Relaxed structures: Sc3CoIn

In Sc3CoIn, one Co atom in 6 was replaced by Fe, Ni or Rh. All runs used one cell of 30 atoms, in which the atoms and the lattice relaxed.

Sc3CoIn (P63/mmc), relaxed in r2SCAN+rVV10:
{"group": "P6_3/mmc", "cell": {"a": 6.862, "c": 5.072}, "sites": [["Co", "2a", 0, 0, 0], ["In", "2d", "1/3", "2/3", 0.75], ["Sc", "6h", 0.1776, 0.3552, 0.25]]}

Sc3CoIn (P63/mmc), relaxed in HSE06:
{"group": "P6_3/mmc", "cell": {"a": 6.891, "c": 5.107}, "sites": [["Co", "2a", 0, 0, 0], ["In", "2d", "1/3", "2/3", 0.75], ["Sc", "6h", 0.1758, 0.3516, 0.25]]}

Fe substituting for Co in Sc3CoIn (P63/mmc), 1 in 6, relaxed in r2SCAN:
{"group": "R-3", "cell": {"a": 11.919, "c": 15.311}, "sites": [["Co", "3a", 0, 0, 0], ["Co", "6c", 0, 0, 0.1655], ["Co", "6c", 0, 0, 0.3321], ["Fe", "3b", 0, 0, 0.5], ["In", "18f", 0.0001, 0.6669, 0.25], ["Sc", "18f", 0.0002, 0.1767, 0.5826], ["Sc", "18f", 0.0002, 0.177, 0.2497], ["Sc", "18f", 0.0003, 0.8224, 0.083]]}

Fe substituting for Co in Sc3CoIn (P63/mmc), 1 in 6, relaxed in PBEsol:
{"group": "R-3", "cell": {"a": 11.79, "c": 15.189}, "sites": [["Co", "3a", 0, 0, 0], ["Co", "6c", 0, 0, 0.1658], ["Co", "6c", 0, 0, 0.3312], ["Fe", "3b", 0, 0, 0.5], ["In", "18f", 0.0002, 0.6664, 0.9167], ["Sc", "18f", 0.0002, 0.1784, 0.2495], ["Sc", "18f", 0.0004, 0.177, 0.5826], ["Sc", "18f", 0.0006, 0.8219, 0.0831]]}

Fe substituting for Co in Sc3CoIn (P63/mmc), 1 in 6, relaxed in r2SCAN+rVV10:
{"group": "R-3", "cell": {"a": 11.87, "c": 15.257}, "sites": [["Co", "3a", 0, 0, 0], ["Co", "6c", 0, 0, 0.1653], ["Co", "6c", 0, 0, 0.3327], ["Fe", "3b", 0, 0, 0.5], ["In", "18f", 0, 0.6668, 0.25], ["Sc", "18f", 0, 0.1774, 0.5826], ["Sc", "18f", 0.0002, 0.8218, 0.083], ["Sc", "18f", 0.0002, 0.177, 0.2498]]}

Fe substituting for Co in Sc3CoIn (P63/mmc), 1 in 6, relaxed in HSE06:
{"group": "R-3", "cell": {"a": 11.918, "c": 15.371}, "sites": [["Co", "3a", 0, 0, 0], ["Co", "6c", 0, 0, 0.1648], ["Co", "6c", 0, 0, 0.3325], ["Fe", "3b", 0, 0, 0.5], ["In", "18f", 0.0001, 0.3331, 0.75], ["Sc", "18f", 0.0001, 0.1754, 0.5822], ["Sc", "18f", 0.0002, 0.8233, 0.0827], ["Sc", "18f", 0.0003, 0.1748, 0.2497]]}

Ni substituting for Co in Sc3CoIn (P63/mmc), 1 in 6, relaxed in r2SCAN:
{"group": "R-3", "cell": {"a": 11.977, "c": 15.2}, "sites": [["Co", "3a", 0, 0, 0], ["Co", "6c", 0, 0, 0.1676], ["Co", "6c", 0, 0, 0.3376], ["In", "18f", 0, 0.3347, 0.7503], ["Ni", "3b", 0, 0, 0.5], ["Sc", "18f", 0.0004, 0.8242, 0.7491], ["Sc", "18f", 0.0008, 0.8195, 0.4154], ["Sc", "18f", 0.0013, 0.1772, 0.9164]]}

Ni substituting for Co in Sc3CoIn (P63/mmc), 1 in 6, relaxed in PBEsol:
{"group": "R-3", "cell": {"a": 11.852, "c": 15.067}, "sites": [["Co", "3a", 0, 0, 0], ["Co", "6c", 0, 0, 0.1678], ["Co", "6c", 0, 0, 0.3367], ["In", "18f", 0, 0.6654, 0.2497], ["Ni", "3b", 0, 0, 0.5], ["Sc", "18f", 0.0005, 0.823, 0.7494], ["Sc", "18f", 0.0007, 0.8191, 0.4152], ["Sc", "18f", 0.0011, 0.178, 0.9164]]}

Ni substituting for Co in Sc3CoIn (P63/mmc), 1 in 6, relaxed in r2SCAN+rVV10:
{"group": "R-3", "cell": {"a": 11.926, "c": 15.152}, "sites": [["Co", "3a", 0, 0, 0], ["Co", "6c", 0, 0, 0.1676], ["Co", "6c", 0, 0, 0.3374], ["In", "18f", 0, 0.3347, 0.7503], ["Ni", "3b", 0, 0, 0.5], ["Sc", "18f", 0.0004, 0.8238, 0.7492], ["Sc", "18f", 0.0008, 0.8193, 0.4154], ["Sc", "18f", 0.0012, 0.1776, 0.9164]]}

Ni substituting for Co in Sc3CoIn (P63/mmc), 1 in 6, relaxed in HSE06:
{"group": "R-3", "cell": {"a": 11.982, "c": 15.246}, "sites": [["Co", "3a", 0, 0, 0], ["Co", "6c", 0, 0, 0.1679], ["Co", "6c", 0, 0, 0.3376], ["In", "18f", 0.0004, 0.6651, 0.2497], ["Ni", "3b", 0, 0, 0.5], ["Sc", "18f", 0.0003, 0.8256, 0.7489], ["Sc", "18f", 0.0009, 0.8203, 0.4151], ["Sc", "18f", 0.0015, 0.1757, 0.9163]]}

Rh substituting for Co in Sc3CoIn (P63/mmc), 1 in 6, relaxed in r2SCAN:
{"group": "R-3", "cell": {"a": 11.979, "c": 15.345}, "sites": [["Co", "3a", 0, 0, 0], ["Co", "6c", 0, 0, 0.1671], ["Co", "6c", 0, 0, 0.327], ["In", "18f", 0.0009, 0.669, 0.5825], ["Rh", "3b", 0, 0, 0.5], ["Sc", "18f", 0.0005, 0.8209, 0.4117], ["Sc", "18f", 0.0006, 0.1763, 0.9167], ["Sc", "18f", 0.0009, 0.8212, 0.7514]]}

Rh substituting for Co in Sc3CoIn (P63/mmc), 1 in 6, relaxed in PBEsol:
{"group": "R-3", "cell": {"a": 11.851, "c": 15.22}, "sites": [["Co", "3a", 0, 0, 0], ["Co", "6c", 0, 0, 0.1656], ["Co", "6c", 0, 0, 0.3283], ["In", "18f", 0.0011, 0.6692, 0.5824], ["Rh", "3b", 0, 0, 0.5], ["Sc", "18f", 0.001, 0.8219, 0.7515], ["Sc", "18f", 0.0012, 0.1781, 0.917], ["Sc", "18f", 0.0012, 0.8198, 0.4119]]}

Rh substituting for Co in Sc3CoIn (P63/mmc), 1 in 6, relaxed in r2SCAN+rVV10:
{"group": "R-3", "cell": {"a": 11.929, "c": 15.292}, "sites": [["Co", "3a", 0, 0, 0], ["Co", "6c", 0, 0, 0.1672], ["Co", "6c", 0, 0, 0.3269], ["In", "18f", 0.0008, 0.669, 0.5824], ["Rh", "3b", 0, 0, 0.5], ["Sc", "18f", 0.0004, 0.8205, 0.4117], ["Sc", "18f", 0.0006, 0.1766, 0.9167], ["Sc", "18f", 0.0009, 0.8208, 0.7514]]}

Rh substituting for Co in Sc3CoIn (P63/mmc), 1 in 6, relaxed in HSE06:
{"group": "R-3", "cell": {"a": 11.98, "c": 15.397}, "sites": [["Co", "3a", 0, 0, 0], ["Co", "6c", 0, 0, 0.167], ["Co", "6c", 0, 0, 0.3284], ["In", "18f", 0.0014, 0.6653, 0.2491], ["Rh", "3b", 0, 0, 0.5], ["Sc", "18f", 0.0009, 0.8232, 0.7512], ["Sc", "18f", 0.0009, 0.8217, 0.4115], ["Sc", "18f", 0.0012, 0.1751, 0.9163]]}
